Relaxed structures: NaHF2

In NaHF2, every H atom was replaced by In or Hg. Each began in the structure of NaHF2, and the atoms and the lattice relaxed within its symmetry.

NaHF2 (R-3m), relaxed in optB88-vdW (CP2K):
{"group": "R-3m", "cell": {"a": 3.484, "c": 13.871}, "sites": [["F", "6c", 0, 0, 0.4168], ["H", "3b", 0, 0, 0.5], ["Na", "3a", 0, 0, 0]]}

NaInF2 (R-3m), unstable to distortion according to a learned potential, relaxed in PBEsol (Quantum ESPRESSO):
{"group": "R-3m", "cell": {"a": 3.175, "c": 20.829}, "sites": [["F", "6c", 0, 0, 0.3961], ["In", "3b", 0, 0, 0.5], ["Na", "3a", 0, 0, 0]]}

NaInF2 (R-3m), unstable to distortion according to a learned potential, relaxed in optB88-vdW (CP2K):
{"group": "R-3m", "cell": {"a": 3.243, "c": 20.997}, "sites": [["F", "6c", 0, 0, 0.3944], ["In", "3b", 0, 0, 0.5], ["Na", "3a", 0, 0, 0]]}

NaHgF2 (R-3m), unstable to distortion according to a learned potential, relaxed in PBEsol (Quantum ESPRESSO):
{"group": "R-3m", "cell": {"a": 3.25, "c": 21.037}, "sites": [["F", "6c", 0, 0, 0.3938], ["Hg", "3b", 0, 0, 0.5], ["Na", "3a", 0, 0, 0]]}

NaHgF2 (R-3m), unstable to distortion according to a learned potential, relaxed in optB88-vdW (CP2K):
{"group": "R-3m", "cell": {"a": 3.304, "c": 21.233}, "sites": [["F", "6c", 0, 0, 0.3926], ["Hg", "3b", 0, 0, 0.5], ["Na", "3a", 0, 0, 0]]}
